Crystal record: TaTi2N3 (R32)

TaTi2N3 was derived from TaNb2N3 (R32; itself made from NbN by substitution) by replacing Nb by Ti.

VASP relaxed the cell in r2SCAN, with PBE PAW potentials (N, Ti_sv, Ta_pv), a 520 eV cutoff, Gaussian smearing of 0.1 eV. A copy was also relaxed with the machine-learned potential PET-OMat-S.

Computing times, on virtual CPUs of a shared server
Method | k-points | One run
r2SCAN (VASP) | 10×10×10 | not given
r2SCAN (GPAW) | 10×10×10 | 2.6 min on 8 CPUs
rSCAN (VASP) | 10×10×10 | not given
PET-OMat-S | n/a | under 1 s on 1 CPU
One run is the wall time to compute the 6-atom cell from scratch, at fixed geometry with those k-points, plus any analysis of its bands, orbitals and charges, which differs between methods.

The density of states is a broadened average over interpolated bands, and can be 20% or more from the value at the Fermi level itself.

data_TaTi2N3
_symmetry_space_group_name_H-M 'R32'
_symmetry_Int_Tables_number 155
_cell_length_a 5.046
_cell_length_b 5.046
_cell_length_c 8.263
_cell_angle_alpha 90
_cell_angle_beta 90
_cell_angle_gamma 120
loop_
_atom_site_label
_atom_site_fract_x
_atom_site_fract_y
_atom_site_fract_z
N1 0 0.3351 0.5
Ti1 0 0 0.3358
Ta1 0 0 0

Property | r2SCAN | PET-OMat-S
Formation energy (eV/atom) | −1.505 | −1.419
Volume per atom (Å³) | 10.12 | 10.19
Bulk modulus (GPa) | n/a | 278
Density of states at E_F (states/eV per atom) | 0.75 | n/a

It has no band gap in r2SCAN, and the states at the Fermi level are mainly Ti d and Ta d.

At 0 K, PET-OMat-S finds no imaginary vibration in a supercell of 48 atoms.